Orthorhombic Ca2MgF6 from first principles

The starting structure is that of CaF2 (Fm-3m), with 1/3 of the Ca replaced by Mg in one ordered arrangement.

Quantum ESPRESSO relaxed the cell in PBEsol, with GBRV 1.5 ultrasoft PBEsol pseudopotentials, cutoffs of 45 Ry for the orbitals and 360 Ry for the density, and Gaussian smearing of 0.02 eV. That geometry also served for the hybrid PBE0@PBE (GPAW). A copy was also relaxed with the machine-learned potential SevenNet-0.

Computing times, on virtual CPUs of a shared server
Method | k-points | One run
PBEsol (Quantum ESPRESSO) | 7×7×7 | 2.5 min on 2 CPUs
PBE0@PBE (GPAW) | 4×4×4 | not given
SevenNet-0 | n/a | under 1 s on 1 CPU
One run is the wall time to compute the 9-atom cell from scratch, at fixed geometry with those k-points, plus any analysis of its bands, orbitals and charges, which differs between methods.

A machine-learned potential finds that this structure, once disturbed, distorts and gains at least 32 meV per atom.

{"space_group": "Immm (No. 71)", "abc_angstrom": [3.755, 5.282, 11.053], "angles": [90, 90, 90], "sites": [["F", "8l", 0, 0.2409, 0.3418], ["F", "4g", 0, 0.2673, 0], ["Mg", "2c", 0, 0, 0.5], ["Ca", "4i", 0, 0, 0.1643]]}

Ca has 8 F at 2.30 to 2.34 Å; Mg has 8 F at 2.16 to 2.24 Å.

Method | Band gap (eV) | Formation energy (eV/atom) | Volume per atom (Å³) | Harmonic-mean electron mass (m_e)
PBEsol | 6.71 | −3.754 | 12.18 | 0.538
PBE0@PBE | 9.80 | n/a | n/a | n/a
SevenNet-0 | n/a | −3.693 | 12.73 | n/a

In PBEsol the gap is indirect; the valence edge is mainly F p; the conduction edge is mainly Ca s, F s and Mg s.

At 0 K, SevenNet-0 finds it unstable against strain.